AgCu2Sb (F-43m)

This crystal was derived from AgCu2Sn (F-43m; itself made from Cu3Sn by substitution) by replacing Sn by Sb.

VASP relaxed the cell in r2SCAN, with PBE PAW potentials (Cu, Ag, Sb), a 500 eV cutoff, Gaussian smearing of 0.1 eV. A copy was also relaxed with PBEsol (GPAW), the machine-learned potential PET-OMat-S and LDA (VASP).

Computing times, on virtual CPUs of a shared Intel Xeon server
Method | k-points | One run
r2SCAN (VASP) | 11×11×11 | not given
r2SCAN (GPAW) | 11×11×11 | 2.3 min on 2 CPUs
PBEsol (GPAW) | 11×11×11 | 53 s on 2 CPUs
LDA (VASP) | 11×11×11 | not given
r2SCAN+rVV10 (VASP) | 11×11×11 | not given
PET-OMat-S | n/a | under 1 s on 1 CPU
One run is the wall time to compute the 4-atom cell from scratch, at fixed geometry with those k-points, plus any analysis of its bands, orbitals and charges, which differs between methods.

A machine-learned potential finds that this structure, once disturbed, distorts and gains at least 124 meV per atom. The Fermi velocity is from interpolated bands, which at times puts it 10 to 20% too low. The density of states is a broadened average over interpolated bands, and can be 20% or more from the value at the Fermi level itself.

The crystal is cubic (F-43m). Its primitive cell in POSCAR format:
AgCu2Sb
1.0
0 3.2141 3.2141
3.2141 0 3.2141
3.2141 3.2141 0
Cu Ag Sb
2 1 1
Direct
0.5 0.5 0.5
0.75 0.75 0.75
0.25 0.25 0.25
0 0 0

Method | Formation energy (eV/atom) | Volume per atom (Å³) | Density of states at E_F (states/eV per atom) | Mean Fermi velocity (10⁵ m/s)
r2SCAN | 0.272 | 16.60 | 0.28 | 6.5
PBEsol | 0.227 | 16.19 | 0.33 | 6.3
PET-OMat-S | 0.221 | 16.92 | n/a | n/a
LDA | 0.260 | 15.68 | 0.33 | 6.4

It has no band gap in r2SCAN.

At 0 K, PET-OMat-S finds it unstable against strain. In r2SCAN it is unstable against its elements.